Trigonal Mg2CuZnO4 from first principles

This crystal was built from Mg2CdZnO4 (R3m; itself made from ZnO by substitution) by replacing Cd by Cu.

Method
PBE: plane-wave DFT, gave the structure
SevenNet-l3i5: machine-learned potential, relaxed for itself

Computing times, on virtual CPUs of a shared Intel Xeon (Granite Rapids) server
Method | k-points | One run
PBE | 13×13×13 | 1.9 min on 6 CPUs
HSE03 | 7×7×7 | 2.2 min on 8 CPUs
SevenNet-l3i5 | n/a | 1 s on 1 CPU
One run is the wall time to compute the 8-atom cell from scratch, at fixed geometry with those k-points, plus any analysis of its bands, orbitals and charges, which differs between methods.

A machine-learned potential finds that this structure, once disturbed, distorts and gains at least 35 meV per atom. The density of states is a broadened average over interpolated bands, and can be 20% or more from the value at the Fermi level itself. Bulk Mg2CuZnO4 was computed with parallel spins. At its relaxed geometry under PBE, the lower of two antiparallel starts ends within 15 meV per magnetic atom, so the true order is left open.

Properties
Property | Method and value
Formation energy (eV/atom) | PBE gives −1.714, SevenNet-l3i5 gives −1.740
Spin moment per atom (μB) | PBE gives 0.12
Volume per atom (Å³) | PBE gives 9.80, SevenNet-l3i5 gives 9.77
Density of states at E_F (states/eV per atom) | PBE gives 0.40

It has no band gap in PBE, and the states at the Fermi level are mainly Cu d and O p.

Experiment
A sample of this composition has been made, with a cell that fits Fm-3m (Sun et al., 2024).

Stability
At 0 K, SevenNet-l3i5 finds it unstable, with imaginary vibration at the zone centre (down to 125i cm⁻¹).

Structure
The crystal is trigonal (R3m). Its primitive cell in POSCAR format:
Mg2CuZnO4
1.0
-3.0291 0 0
1.5146 -2.6233 0
1.5146 0.8744 9.8653
O Mg Zn Cu
4 2 1 1
Direct
0.2468 0.6234 0.8702
0.7499 0.8749 0.6248
0.2535 0.1268 0.3803
0.7505 0.3752 0.1257
0.4987 0.2494 0.7481
0.9995 0.4997 0.4992
0.9995 0.9997 0.9992
0.5017 0.7509 0.2526